Relaxed structures: MnNi2In3

Hydrostatic pressure was applied to MnNi2In3. The atoms and the lattice relaxed at each pressure.

MnNi2In3 (P4/mmm), spin-polarized, relaxed in PBEsol:
{"group": "P4/mmm", "cell": {"a": 3.06, "c": 9.923}, "sites": [["In", "1d", 0.5, 0.5, 0.5], ["In", "2h", 0.5, 0.5, 0.1802], ["Mn", "1a", 0, 0, 0], ["Ni", "2g", 0, 0, 0.341]]}

MnNi2In3 (P4/mmm), at 1.5 GPa, spin-polarized, relaxed in PBEsol:
{"group": "P4/mmm", "cell": {"a": 3.048, "c": 9.879}, "sites": [["In", "1d", 0.5, 0.5, 0.5], ["In", "2h", 0.5, 0.5, 0.1797], ["Mn", "1a", 0, 0, 0], ["Ni", "2g", 0, 0, 0.3406]]}

MnNi2In3 (P4/mmm), at 1.5 GPa, spin-polarized, relaxed in r2SCAN:
{"group": "P4/mmm", "cell": {"a": 3.073, "c": 10.083}, "sites": [["In", "1d", 0.5, 0.5, 0.5], ["In", "2h", 0.5, 0.5, 0.1861], ["Mn", "1a", 0, 0, 0], ["Ni", "2g", 0, 0, 0.3446]]}

MnNi2In3 (P4/mmm), at 1.5 GPa, spin-polarized, relaxed in HSE06:
{"group": "P4/mmm", "cell": {"a": 3.088, "c": 10.318}, "sites": [["In", "1d", 0.5, 0.5, 0.5], ["In", "2h", 0.5, 0.5, 0.1961], ["Mn", "1a", 0, 0, 0], ["Ni", "2g", 0, 0, 0.3489]]}

MnNi2In3 (P4/mmm), at 3 GPa, spin-polarized, relaxed in PBEsol:
{"group": "P4/mmm", "cell": {"a": 3.036, "c": 9.838}, "sites": [["In", "1d", 0.5, 0.5, 0.5], ["In", "2h", 0.5, 0.5, 0.1793], ["Mn", "1a", 0, 0, 0], ["Ni", "2g", 0, 0, 0.3403]]}

MnNi2In3 (P4/mmm), at 3 GPa, spin-polarized, relaxed in r2SCAN:
{"group": "P4/mmm", "cell": {"a": 3.061, "c": 10.032}, "sites": [["In", "1d", 0.5, 0.5, 0.5], ["In", "2h", 0.5, 0.5, 0.1854], ["Mn", "1a", 0, 0, 0], ["Ni", "2g", 0, 0, 0.3442]]}

MnNi2In3 (P4/mmm), at 3 GPa, spin-polarized, relaxed in HSE06:
{"group": "P4/mmm", "cell": {"a": 3.076, "c": 10.252}, "sites": [["In", "1d", 0.5, 0.5, 0.5], ["In", "2h", 0.5, 0.5, 0.1952], ["Mn", "1a", 0, 0, 0], ["Ni", "2g", 0, 0, 0.3482]]}

MnNi2In3 (P4/mmm), at 4.5 GPa, spin-polarized, relaxed in PBEsol:
{"group": "P4/mmm", "cell": {"a": 3.025, "c": 19.599}, "sites": [["In", "2h", 0.5, 0.5, 0.0894], ["In", "2h", 0.5, 0.5, 0.2499], ["In", "2h", 0.5, 0.5, 0.4105], ["Mn", "1a", 0, 0, 0], ["Mn", "1b", 0, 0, 0.5], ["Ni", "2g", 0, 0, 0.1699], ["Ni", "2g", 0, 0, 0.3299]]}

MnNi2In3 (P4/mmm), at 4.5 GPa, spin-polarized, relaxed in r2SCAN:
{"group": "P4/mmm", "cell": {"a": 3.051, "c": 19.957}, "sites": [["In", "2h", 0.5, 0.5, 0.0924], ["In", "2h", 0.5, 0.5, 0.2499], ["In", "2h", 0.5, 0.5, 0.4076], ["Mn", "1a", 0, 0, 0], ["Mn", "1b", 0, 0, 0.5], ["Ni", "2g", 0, 0, 0.1718], ["Ni", "2g", 0, 0, 0.3281]]}

MnNi2In3 (P4/mmm), at 4.5 GPa, spin-polarized, relaxed in HSE06:
{"group": "P4/mmm", "cell": {"a": 3.067, "c": 20.341}, "sites": [["In", "2h", 0.5, 0.5, 0.0969], ["In", "2h", 0.5, 0.5, 0.2499], ["In", "2h", 0.5, 0.5, 0.4029], ["Mn", "1a", 0, 0, 0], ["Mn", "1b", 0, 0, 0.5], ["Ni", "2g", 0, 0, 0.1736], ["Ni", "2g", 0, 0, 0.3262]]}

MnNi2In3 (P4/mmm), at 6 GPa, spin-polarized, relaxed in PBEsol:
{"group": "P4/mmm", "cell": {"a": 3.016, "c": 9.763}, "sites": [["In", "1d", 0.5, 0.5, 0.5], ["In", "2h", 0.5, 0.5, 0.1786], ["Mn", "1a", 0, 0, 0], ["Ni", "2g", 0, 0, 0.3397]]}

MnNi2In3 (P4/mmm), at 6 GPa, spin-polarized, relaxed in r2SCAN:
{"group": "P4/mmm", "cell": {"a": 3.04, "c": 9.937}, "sites": [["In", "1d", 0.5, 0.5, 0.5], ["In", "2h", 0.5, 0.5, 0.1842], ["Mn", "1a", 0, 0, 0], ["Ni", "2g", 0, 0, 0.3434]]}

MnNi2In3 (P4/mmm), at 6 GPa, spin-polarized, relaxed in HSE06:
{"group": "P4/mmm", "cell": {"a": 3.055, "c": 10.13}, "sites": [["In", "1d", 0.5, 0.5, 0.5], ["In", "2h", 0.5, 0.5, 0.1934], ["Mn", "1a", 0, 0, 0], ["Ni", "2g", 0, 0, 0.3469]]}
